Ni4Bi3Sb (P-3m1)

This crystal was derived from Pd4Bi3Sb (P-6m2; itself made from BiPd by substitution) by replacing Pd by Ni, then rearranging the Sb and Bi atoms into a pattern of space group P-3m1.

PBEsol: plane-wave DFT (VASP), gave the structure
MACE-MPA-0: machine-learned potential, relaxed for itself

Computing times, on virtual CPUs of a shared server
Method | k-points | One run
PBEsol (VASP) | 9×9×2 | 3.7 min on 8 CPUs
r2SCAN (VASP) | 9×9×2 | 18 min on 16 CPUs
MACE-MPA-0 | n/a | under 1 s on 1 CPU
One run is the wall time to compute the 16-atom cell from scratch, at fixed geometry with those k-points, plus any analysis of its bands, orbitals and charges, which differs between methods.

The density of states is a broadened average over interpolated bands, and can be 20% or more from the value at the Fermi level itself. The properties listed below are for a state with no moment on Ni. The k-mesh alone can make changes of about 3% in the density of states, so its trend here is hardly resolved.

The crystal is trigonal (P-3m1). Its primitive cell in extended XYZ format, in Å:
16
Lattice="3.5056 0 -2.024 -3.5056 0 -2.024 0 20.7098 0" pbc="T T T"
Ni 1.169 1.361 -2.024
Ni 1.169 11.718 -2.024
Ni 1.169 9.084 -2.024
Ni 1.169 19.439 -2.024
Ni 1.169 6.451 -2.024
Ni 1.169 16.807 -2.024
Ni 1.169 3.992 -2.024
Ni 1.169 14.177 -2.024
Sb 0 5.221 0
Sb -1.169 12.948 -2.024
Bi 0 15.499 0
Bi 0 0.04 0
Bi 0 10.401 0
Bi -1.169 2.67 -2.024
Bi -1.169 7.768 -2.024
Bi -1.169 18.129 -2.024

At 0 K, MACE-MPA-0 finds no imaginary vibration in a supercell of 64 atoms.

Property | Method and value
Formation energy (eV/atom) | PBEsol gives −0.116, MACE-MPA-0 gives −0.092
Volume per atom (Å³) | PBEsol gives 18.37, MACE-MPA-0 gives 19.43
Bulk modulus (GPa) | MACE-MPA-0 gives 92
Density of states within 0.4 eV of E_F (states/eV per atom) | PBEsol gives 0.60

It has no band gap in PBEsol, and the states at the Fermi level are mainly Ni d. Local-orbital PBEsol in the program SIESTA disagrees on the formation energy, giving 0.039 eV/atom.